Trigonal YCu2GaO4 from first principles

YCu2GaO4 was built from ScCu2GaO4 (P-3m1; itself made from CuGaO2 by substitution) by replacing Sc by Y.

VASP relaxed the cell in PBEsol, with PBE PAW potentials (O, Cu, Ga_d, Y_sv), a 520 eV cutoff, Gaussian smearing of 0.02 eV. That geometry also served for G0W0@PBE (VASP) and mBJ (VASP). A copy was also relaxed with the machine-learned potential MACE-MPA-0.

Computing times, on virtual CPUs of a shared server
Method | k-points | One run
PBEsol (VASP) | 9×9×2 | 58 s on 1 CPU
mBJ (VASP) | 9×9×2 | 17 min on 1 CPU
HSEsol (VASP) | 5×5×1 | 4.1 min on 2 CPUs
G0W0@PBE (VASP) | 4×4×1 | 7.3 min on 12 CPUs
MACE-MPA-0 | n/a | under 1 s on 1 CPU
One run is the wall time to compute the 8-atom cell from scratch, at fixed geometry with those k-points, plus any analysis of its bands, orbitals and charges, which differs between methods.

The G0W0@PBE gap is rough, as its k-mesh is coarse.

The crystal is trigonal (P-3m1). Its primitive cell in POSCAR format:
YCu2GaO4
1.0
3.2633 0 0
-1.6317 2.8261 0
0 0 11.3907
O Y Cu Ga
4 1 2 1
Direct
0.3333 0.6667 0.4202
0.6667 0.3333 0.8996
0.3333 0.6667 0.1004
0.6667 0.3333 0.5798
0 0 0
0.6667 0.3333 0.7403
0.3333 0.6667 0.2597
0 0 0.5

Y has 6 O at 2.20 Å; Ga has 6 O at 2.09 Å.

Property | Method and value
Band gap (eV) | PBEsol gives 0.61, G0W0@PBE gives 1.75, mBJ gives 0.97
Formation energy (eV/atom) | PBEsol gives −1.806, MACE-MPA-0 gives −1.875
Volume per atom (Å³) | PBEsol gives 13.13, MACE-MPA-0 gives 13.83
Bulk modulus (GPa) | PBEsol gives 133, MACE-MPA-0 gives 117
Harmonic-mean electron mass (m_e) | PBEsol gives 0.441, mBJ gives 0.571
Harmonic-mean hole mass (m_e) | mBJ gives 4.90

In PBEsol the gap is indirect; the valence edge is mainly Cu d; the conduction edge is mainly Ga s, Cu d and O s.

At 0 K, PBEsol finds no imaginary vibration at the zone centre.